Relaxed structures: RbYS2

In RbYS2, one Rb atom in 7 was replaced by K, Cs or Ba. All runs used one cell of 28 atoms, in which the atoms and the lattice relaxed.

RbYS2 (R-3m), relaxed in r2SCAN (VASP):
{"group": "R-3m", "cell": {"a": 4.066, "c": 22.967}, "sites": [["Rb", "3a", 0, 0, 0], ["S", "6c", 0, 0, 0.2308], ["Y", "3b", 0, 0, 0.5]]}

K substituting for Rb in RbYS2 (R-3m), 1 in 7, relaxed in r2SCAN (VASP):
{"group": "R-3", "cell": {"a": 10.751, "c": 22.84}, "sites": [["K", "3a", 0, 0, 0], ["Rb", "18f", 0.0479, 0.8097, 0.6666], ["S", "6c", 0, 0, 0.2309], ["S", "18f", 0.0472, 0.8107, 0.8984], ["S", "18f", 0.0482, 0.8096, 0.4358], ["Y", "3b", 0, 0, 0.5], ["Y", "18f", 0.047, 0.8092, 0.1665]]}

K substituting for Rb in RbYS2 (R-3m), 1 in 7, relaxed in PBEsol (VASP):
{"group": "R-3", "cell": {"a": 10.624, "c": 22.565}, "sites": [["K", "3a", 0, 0, 0], ["Rb", "18f", 0.048, 0.8097, 0.6667], ["S", "6c", 0, 0, 0.2313], ["S", "18f", 0.0471, 0.8106, 0.8987], ["S", "18f", 0.0481, 0.8096, 0.4354], ["Y", "3b", 0, 0, 0.5], ["Y", "18f", 0.047, 0.8091, 0.1665]]}

Cs substituting for Rb in RbYS2 (R-3m), 1 in 7, relaxed in r2SCAN (VASP):
{"group": "R-3", "cell": {"a": 10.768, "c": 23.175}, "sites": [["Cs", "3a", 0, 0, 0], ["Rb", "18f", 0.0474, 0.2382, 0.6667], ["S", "6c", 0, 0, 0.2307], ["S", "18f", 0.0468, 0.2374, 0.4359], ["S", "18f", 0.0482, 0.2402, 0.8961], ["Y", "3b", 0, 0, 0.5], ["Y", "18f", 0.0486, 0.2385, 0.1669]]}

Cs substituting for Rb in RbYS2 (R-3m), 1 in 7, relaxed in PBEsol (VASP):
{"group": "R-3", "cell": {"a": 10.641, "c": 22.867}, "sites": [["Cs", "3a", 0, 0, 0], ["Rb", "18f", 0.0473, 0.8092, 0.6667], ["S", "6c", 0, 0, 0.2312], ["S", "18f", 0.0468, 0.8094, 0.4355], ["S", "18f", 0.0483, 0.8082, 0.8966], ["Y", "3b", 0, 0, 0.5], ["Y", "18f", 0.0486, 0.8101, 0.1669]]}

Ba substituting for Rb in RbYS2 (R-3m), 1 in 7, relaxed in r2SCAN (VASP):
{"group": "R-3", "cell": {"a": 10.763, "c": 22.607}, "sites": [["Ba", "3a", 0, 0, 0], ["Rb", "18f", 0.0433, 0.2315, 0.6666], ["S", "6c", 0, 0, 0.2304], ["S", "18f", 0.047, 0.2347, 0.901], ["S", "18f", 0.048, 0.2393, 0.4356], ["Y", "3b", 0, 0, 0.5], ["Y", "18f", 0.0473, 0.2386, 0.1667]]}

Ba substituting for Rb in RbYS2 (R-3m), 1 in 7, relaxed in PBEsol (VASP):
{"group": "R-3", "cell": {"a": 10.625, "c": 22.337}, "sites": [["Ba", "3a", 0, 0, 0], ["Rb", "18f", 0.0438, 0.2318, 0.6667], ["S", "6c", 0, 0, 0.2307], ["S", "18f", 0.0466, 0.2343, 0.9015], ["S", "18f", 0.0483, 0.2394, 0.4352], ["Y", "3b", 0, 0, 0.5], ["Y", "18f", 0.047, 0.2386, 0.1667]]}
